Relaxed structures: ZrTi2Nb6

Films of ZrTi2Nb6 with (010) faces were cut to different thicknesses. Each has the bulk's composition, and bare surfaces. Indices refer to the conventional cell of the ordered crystal (C2/m). The in-plane lattice was held at the bulk's, and all atoms relaxed.

ZrTi2Nb6 (C2/m), relaxed in r2SCAN:
{"group": "C2/m", "cell": {"a": 9.969, "b": 4.659, "c": 7.307, "beta": 103.61}, "sites": [["Nb", "4i", 0.0637, 0.5, 0.3406], ["Nb", "4i", 0.1742, 0.5, 0.9906], ["Nb", "4i", 0.2215, 0, 0.3385], ["Ti", "4i", 0.1152, 0, 0.6603], ["Zr", "2a", 0, 0, 0]]}

The (010) surface of ZrTi2Nb6 (C2/m), 4.6 Å film, relaxed in r2SCAN:
18
Lattice="7.3075 -0.0061 0 -2.3378 9.6906 0 0 0 15.307" pbc="T T F"
Zr -1.169 4.845 6.335
Nb 4.217 2.629 6.559
Ti 1.578 3.666 6.601
Ti 3.392 6.018 6.601
Nb 0.753 7.056 6.559
Nb 2.311 0.586 6.736
Nb 6.8 1.597 6.679
Nb -1.83 8.087 6.679
Nb 2.659 9.098 6.736
Nb -0.662 3.242 8.628
Nb 3.827 4.253 8.571
Nb 1.142 5.432 8.571
Nb 5.631 6.443 8.628
Ti 4.561 1.173 8.706
Nb 1.922 2.21 8.748
Nb 3.048 7.474 8.748
Ti 0.409 8.512 8.706
Zr 0 0 8.972

The (010) surface of ZrTi2Nb6 (C2/m), 4.6 Å film, relaxed in PBEsol:
18
Lattice="7.1874 0.0027 0 -2.2878 9.6148 0 0 0 15.307" pbc="T T F"
Zr -1.144 4.807 6.334
Nb 4.152 2.61 6.575
Ti 1.553 3.645 6.583
Ti 3.346 5.972 6.583
Nb 0.748 7.007 6.575
Nb 2.269 0.569 6.732
Nb 6.718 1.589 6.679
Nb -1.818 8.029 6.679
Nb 2.63 9.048 6.732
Nb -0.674 3.221 8.628
Nb 3.774 4.241 8.575
Nb 1.125 5.377 8.575
Nb 5.574 6.396 8.628
Ti 4.49 1.165 8.724
Nb 1.892 2.2 8.732
Nb 3.008 7.418 8.732
Ti 0.409 8.452 8.724
Zr 0 0 8.973

The (010) surface of ZrTi2Nb6 (C2/m), 6.9 Å film, relaxed in r2SCAN:
27
Lattice="7.3075 -0.0061 0 -2.3378 9.6906 0 0 0 17.614" pbc="T T F"
Zr -1.169 4.845 6.434
Nb 4.217 2.596 6.524
Nb 0.753 7.088 6.524
Nb 2.348 0.623 6.608
Nb 6.676 1.641 6.572
Nb -1.707 8.043 6.572
Nb 2.622 9.062 6.608
Ti 1.606 3.67 6.68
Ti 3.364 6.014 6.68
Zr 0 0 8.807
Ti 4.579 1.037 8.807
Nb 1.93 2.13 8.807
Nb -0.769 3.205 8.807
Nb 3.825 4.258 8.807
Nb 1.144 5.427 8.807
Nb 5.738 6.479 8.807
Nb 3.04 7.555 8.807
Ti 0.39 8.648 8.807
Ti 1.606 3.67 10.934
Ti 3.364 6.014 10.934
Nb 2.348 0.623 11.006
Nb 6.676 1.641 11.041
Nb -1.707 8.043 11.041
Nb 2.622 9.062 11.006
Nb 4.217 2.596 11.09
Nb 0.753 7.088 11.09
Zr -1.169 4.845 11.18

The (010) surface of ZrTi2Nb6 (C2/m), 6.9 Å film, relaxed in PBEsol:
27
Lattice="7.1874 0.0027 0 -2.2878 9.6148 0 0 0 17.614" pbc="T T F"
Zr -1.144 4.807 6.447
Nb 2.3 0.609 6.624
Nb 6.609 1.632 6.592
Nb 4.155 2.59 6.55
Nb 0.745 7.028 6.55
Nb -1.709 7.986 6.592
Nb 2.6 9.009 6.624
Ti 1.575 3.654 6.676
Ti 3.325 5.964 6.676
Zr 0 0 8.807
Ti 4.504 1.046 8.807
Nb 1.896 2.126 8.807
Nb -0.752 3.188 8.807
Nb 3.771 4.24 8.807
Nb 1.129 5.378 8.807
Nb 5.652 6.429 8.807
Nb 3.004 7.491 8.807
Ti 0.396 8.572 8.807
Ti 1.575 3.654 10.938
Ti 3.325 5.964 10.938
Nb 2.3 0.609 10.99
Nb 6.609 1.632 11.022
Nb -1.709 7.986 11.022
Nb 2.6 9.009 10.99
Nb 4.155 2.59 11.064
Nb 0.745 7.028 11.064
Zr -1.144 4.807 11.167

The (010) surface of ZrTi2Nb6 (C2/m), 9.2 Å film, relaxed in r2SCAN:
36
Lattice="7.3075 -0.0061 0 -2.3378 9.6906 0 0 0 19.921" pbc="T T F"
Zr -1.169 4.845 6.245
Nb 4.228 2.576 6.546
Nb 0.742 7.109 6.546
Nb 6.743 1.666 6.603
Ti 1.584 3.66 6.627
Ti 3.386 6.025 6.627
Nb -1.773 8.018 6.603
Nb 2.327 0.601 6.686
Nb 2.642 9.084 6.686
Nb -0.73 3.199 8.688
Nb 3.824 4.223 8.692
Nb 1.146 5.462 8.692
Nb 5.7 6.485 8.688
Nb 1.937 2.132 8.813
Nb 3.032 7.552 8.813
Zr 0 0 8.889
Ti 4.564 1.085 8.854
Ti 0.405 8.599 8.854
Zr -1.169 4.845 11.032
Nb 4.201 2.707 11.107
Ti 1.574 3.754 11.067
Ti 3.395 5.93 11.067
Nb 0.768 6.978 11.107
Nb 2.315 0.617 11.229
Nb 6.869 1.64 11.233
Nb -1.899 8.045 11.233
Nb 2.655 9.068 11.229
Nb 3.811 4.238 13.235
Nb 1.159 5.446 13.235
Ti 4.555 1.18 13.294
Nb -0.604 3.173 13.318
Nb 5.574 6.511 13.318
Ti 0.415 8.505 13.294
Nb 1.911 2.263 13.375
Nb 3.059 7.421 13.375
Zr 0 0 13.676

The (010) surface of ZrTi2Nb6 (C2/m), 9.2 Å film, relaxed in PBEsol:
36
Lattice="7.1874 0.0027 0 -2.2878 9.6148 0 0 0 19.921" pbc="T T F"
Zr -1.144 4.807 6.314
Nb 6.665 1.644 6.63
Nb 4.157 2.57 6.579
Ti 1.565 3.642 6.633
Ti 3.335 5.975 6.633
Nb 0.743 7.047 6.579
Nb -1.766 7.973 6.63
Nb 2.283 0.588 6.7
Nb 2.617 9.029 6.7
Nb -0.718 3.176 8.716
Nb 3.766 4.209 8.711
Nb 1.133 5.409 8.711
Nb 5.618 6.441 8.716
Nb 1.904 2.125 8.821
Nb 2.996 7.492 8.821
Zr 0 0 8.895
Ti 4.492 1.084 8.86
Ti 0.407 8.533 8.86
Zr -1.144 4.807 11.026
Nb 4.14 2.685 11.1
Ti 1.551 3.726 11.061
Ti 3.348 5.891 11.061
Nb 0.76 6.933 11.1
Nb 2.277 0.601 11.21
Nb 6.762 1.634 11.205
Nb -1.862 7.984 11.205
Nb 2.623 9.016 11.21
Nb 3.76 4.222 13.221
Nb 1.139 5.396 13.221
Ti 4.479 1.168 13.288
Nb 1.887 2.24 13.341
Nb -0.622 3.166 13.291
Nb 5.521 6.452 13.291
Nb 3.013 7.378 13.341
Ti 0.421 8.45 13.288
Zr 0 0 13.607
